Relaxed structures: Hf4S3Se5

In Hf4S3Se5, one Se atom in 20 (site 4 of 5) was replaced by P, Sb or Te. All runs used one cell of 48 atoms, in which the atoms and the lattice relaxed.

Hf4S3Se5 (P3m1), relaxed in r2SCAN+D3(BJ):
{"group": "P3m1", "cell": {"a": 3.709, "c": 24.315}, "sites": [["Hf", "1b", "1/3", "2/3", 0.0015], ["Hf", "1b", "1/3", "2/3", 0.2505], ["Hf", "1b", "1/3", "2/3", 0.4973], ["Hf", "1b", "1/3", "2/3", 0.7537], ["S", "1a", 0, 0, 0.9439], ["S", "1c", "2/3", "1/3", 0.0591], ["S", "1c", "2/3", "1/3", 0.3071], ["Se", "1a", 0, 0, 0.1849], ["Se", "1a", 0, 0, 0.4326], ["Se", "1a", 0, 0, 0.689], ["Se", "1c", "2/3", "1/3", 0.562], ["Se", "1c", "2/3", "1/3", 0.8184]]}

Hf4S3Se5 (P3m1), relaxed in rVV10:
{"group": "P3m1", "cell": {"a": 3.752, "c": 24.268}, "sites": [["Hf", "1a", 0, 0, 0.2459], ["Hf", "1a", 0, 0, 0.5029], ["Hf", "1a", 0, 0, 0.7495], ["Hf", "1a", 0, 0, 0.9983], ["S", "1b", "1/3", "2/3", 0.0567], ["S", "1c", "2/3", "1/3", 0.6923], ["S", "1c", "2/3", "1/3", 0.94], ["Se", "1b", "1/3", "2/3", 0.3121], ["Se", "1b", "1/3", "2/3", 0.569], ["Se", "1b", "1/3", "2/3", 0.8166], ["Se", "1c", "2/3", "1/3", 0.1799], ["Se", "1c", "2/3", "1/3", 0.4368]]}

P substituting for Se (site 4 of 5) in Hf4S3Se5 (P3m1), 1 in 20, spin-polarized, relaxed in r2SCAN+D3(BJ):
{"group": "P3m1", "cell": {"a": 7.408, "c": 24.188}, "sites": [["Hf", "1b", "1/3", "2/3", 0.2483], ["Hf", "1b", "1/3", "2/3", 0.5015], ["Hf", "1b", "1/3", "2/3", 0.7486], ["Hf", "1b", "1/3", "2/3", 0.9988], ["Hf", "3d", 0.3266, 0.1633, 0.5006], ["Hf", "3d", 0.3333, 0.1666, 0.2476], ["Hf", "3d", 0.3333, 0.1667, 0.7486], ["Hf", "3d", 0.3333, 0.1667, 0.9988], ["P", "1a", 0, 0, 0.4413], ["S", "1a", 0, 0, 0.6918], ["S", "1a", 0, 0, 0.9409], ["S", "1c", "2/3", "1/3", 0.0568], ["S", "3d", 0.1667, 0.3334, 0.0568], ["S", "3d", 0.5, 0, 0.9409], ["S", "3d", 0.5, 0.0001, 0.6917], ["Se", "1a", 0, 0, 0.1824], ["Se", "1c", "2/3", "1/3", 0.3125], ["Se", "1c", "2/3", "1/3", 0.5656], ["Se", "1c", "2/3", "1/3", 0.8147], ["Se", "3d", 0.0009, 0.5004, 0.1827], ["Se", "3d", 0.0014, 0.5007, 0.4363], ["Se", "3d", 0.1659, 0.3319, 0.313], ["Se", "3d", 0.1667, 0.3334, 0.8147], ["Se", "3d", 0.1677, 0.3354, 0.5671]]}

P substituting for Se (site 4 of 5) in Hf4S3Se5 (P3m1), 1 in 20, spin-polarized, relaxed in rVV10:
{"group": "P3m1", "cell": {"a": 7.492, "c": 24.122}, "sites": [["Hf", "1b", "1/3", "2/3", 0.2481], ["Hf", "1b", "1/3", "2/3", 0.502], ["Hf", "1b", "1/3", "2/3", 0.7486], ["Hf", "1b", "1/3", "2/3", 0.9986], ["Hf", "3d", 0.325, 0.1625, 0.5006], ["Hf", "3d", 0.3332, 0.1666, 0.2472], ["Hf", "3d", 0.3333, 0.1667, 0.9986], ["Hf", "3d", 0.3334, 0.1667, 0.7487], ["P", "1a", 0, 0, 0.4403], ["S", "1a", 0, 0, 0.6912], ["S", "1a", 0, 0, 0.9398], ["S", "1c", "2/3", "1/3", 0.0575], ["S", "3d", 0.1667, 0.3334, 0.0575], ["S", "3d", 0.5, 0, 0.9398], ["S", "3d", 0.5001, 0.0002, 0.6911], ["Se", "1a", 0, 0, 0.1804], ["Se", "1c", "2/3", "1/3", 0.3136], ["Se", "1c", "2/3", "1/3", 0.5669], ["Se", "1c", "2/3", "1/3", 0.8164], ["Se", "3d", 0.001, 0.5005, 0.1808], ["Se", "3d", 0.0016, 0.5008, 0.4352], ["Se", "3d", 0.1658, 0.3317, 0.3141], ["Se", "3d", 0.1667, 0.3334, 0.8163], ["Se", "3d", 0.1677, 0.3355, 0.569]]}

Sb substituting for Se (site 4 of 5) in Hf4S3Se5 (P3m1), 1 in 20, spin-polarized, relaxed in r2SCAN+D3(BJ):
{"group": "P3m1", "cell": {"a": 7.406, "c": 24.514}, "sites": [["Hf", "1b", "1/3", "2/3", 0.2439], ["Hf", "1b", "1/3", "2/3", 0.504], ["Hf", "1b", "1/3", "2/3", 0.7508], ["Hf", "1b", "1/3", "2/3", 0.9981], ["Hf", "3d", 0.3333, 0.1666, 0.7508], ["Hf", "3d", 0.3333, 0.1667, 0.9981], ["Hf", "3d", 0.3335, 0.1668, 0.2442], ["Hf", "3d", 0.3343, 0.1672, 0.5064], ["S", "1a", 0, 0, 0.6945], ["S", "1a", 0, 0, 0.9408], ["S", "1c", "2/3", "1/3", 0.0553], ["S", "3d", 0, 0.5, 0.6945], ["S", "3d", 0, 0.5, 0.9409], ["S", "3d", 0.1666, 0.3333, 0.0553], ["Sb", "1a", 0, 0, 0.4261], ["Se", "1a", 0, 0, 0.1801], ["Se", "1c", "2/3", "1/3", 0.3089], ["Se", "1c", "2/3", "1/3", 0.5702], ["Se", "1c", "2/3", "1/3", 0.8159], ["Se", "3d", 0.1667, 0.3333, 0.8159], ["Se", "3d", 0.1669, 0.3338, 0.3085], ["Se", "3d", 0.1674, 0.3349, 0.5696], ["Se", "3d", 0.5001, 0.0001, 0.44], ["Se", "3d", 0.5002, 0.0004, 0.1798]]}

Sb substituting for Se (site 4 of 5) in Hf4S3Se5 (P3m1), 1 in 20, spin-polarized, relaxed in rVV10:
{"group": "P3m1", "cell": {"a": 7.49, "c": 24.46}, "sites": [["Hf", "1b", "1/3", "2/3", 0.2435], ["Hf", "1b", "1/3", "2/3", 0.5041], ["Hf", "1b", "1/3", "2/3", 0.7509], ["Hf", "1b", "1/3", "2/3", 0.9979], ["Hf", "3d", 0.3333, 0.1666, 0.7508], ["Hf", "3d", 0.3333, 0.1667, 0.9979], ["Hf", "3d", 0.3337, 0.1668, 0.2437], ["Hf", "3d", 0.3341, 0.167, 0.5067], ["S", "1a", 0, 0, 0.6939], ["S", "1a", 0, 0, 0.9398], ["S", "1c", "2/3", "1/3", 0.0559], ["S", "3d", 0.0001, 0.5, 0.6939], ["S", "3d", 0.0001, 0.5, 0.9398], ["S", "3d", 0.1666, 0.3333, 0.0559], ["Sb", "1a", 0, 0, 0.425], ["Se", "1a", 0, 0, 0.1783], ["Se", "1c", "2/3", "1/3", 0.3099], ["Se", "1c", "2/3", "1/3", 0.5719], ["Se", "1c", "2/3", "1/3", 0.8175], ["Se", "3d", 0.1667, 0.3333, 0.8176], ["Se", "3d", 0.1669, 0.3338, 0.3095], ["Se", "3d", 0.1676, 0.3353, 0.5712], ["Se", "3d", 0.5001, 0.0003, 0.1779], ["Se", "3d", 0.5002, 0.0004, 0.4388]]}

Te substituting for Se (site 4 of 5) in Hf4S3Se5 (P3m1), 1 in 20, relaxed in r2SCAN+D3(BJ):
{"group": "P3m1", "cell": {"a": 7.433, "c": 24.45}, "sites": [["Hf", "1b", "1/3", "2/3", 0.2434], ["Hf", "1b", "1/3", "2/3", 0.5051], ["Hf", "1b", "1/3", "2/3", 0.7504], ["Hf", "1b", "1/3", "2/3", 0.9979], ["Hf", "3d", 0.3333, 0.1666, 0.7505], ["Hf", "3d", 0.3333, 0.1667, 0.9979], ["Hf", "3d", 0.3335, 0.1667, 0.2443], ["Hf", "3d", 0.3366, 0.1683, 0.5059], ["S", "1a", 0, 0, 0.6944], ["S", "1a", 0, 0, 0.9408], ["S", "1c", "2/3", "1/3", 0.055], ["S", "3d", 0.0001, 0.5, 0.9408], ["S", "3d", 0.1666, 0.3333, 0.055], ["S", "3d", 0.5, 0, 0.6943], ["Se", "1a", 0, 0, 0.1802], ["Se", "1c", "2/3", "1/3", 0.3089], ["Se", "1c", "2/3", "1/3", 0.5701], ["Se", "1c", "2/3", "1/3", 0.8156], ["Se", "3d", 0.0008, 0.5004, 0.4412], ["Se", "3d", 0.166, 0.3319, 0.5694], ["Se", "3d", 0.1667, 0.3334, 0.8156], ["Se", "3d", 0.1675, 0.3349, 0.3082], ["Se", "3d", 0.5005, 0.0011, 0.1798], ["Te", "1a", 0, 0, 0.4297]]}

Te substituting for Se (site 4 of 5) in Hf4S3Se5 (P3m1), 1 in 20, relaxed in rVV10:
{"group": "P3m1", "cell": {"a": 7.515, "c": 24.395}, "sites": [["Hf", "1b", "1/3", "2/3", 0.2428], ["Hf", "1b", "1/3", "2/3", 0.5052], ["Hf", "1b", "1/3", "2/3", 0.7505], ["Hf", "1b", "1/3", "2/3", 0.9977], ["Hf", "3d", 0.3333, 0.1666, 0.7505], ["Hf", "3d", 0.3333, 0.1667, 0.9977], ["Hf", "3d", 0.3334, 0.1667, 0.2441], ["Hf", "3d", 0.3366, 0.1683, 0.5061], ["S", "1a", 0, 0, 0.6938], ["S", "1a", 0, 0, 0.9397], ["S", "1c", "2/3", "1/3", 0.0556], ["S", "3d", 0.0001, 0.5, 0.9398], ["S", "3d", 0.1666, 0.3332, 0.0557], ["S", "3d", 0.5, 0, 0.6937], ["Se", "1a", 0, 0, 0.1786], ["Se", "1c", "2/3", "1/3", 0.3102], ["Se", "1c", "2/3", "1/3", 0.5716], ["Se", "1c", "2/3", "1/3", 0.8172], ["Se", "3d", 0.0012, 0.5006, 0.4399], ["Se", "3d", 0.1658, 0.3316, 0.571], ["Se", "3d", 0.1667, 0.3334, 0.8172], ["Se", "3d", 0.1677, 0.3354, 0.3093], ["Se", "3d", 0.5007, 0.0014, 0.178], ["Te", "1a", 0, 0, 0.4283]]}
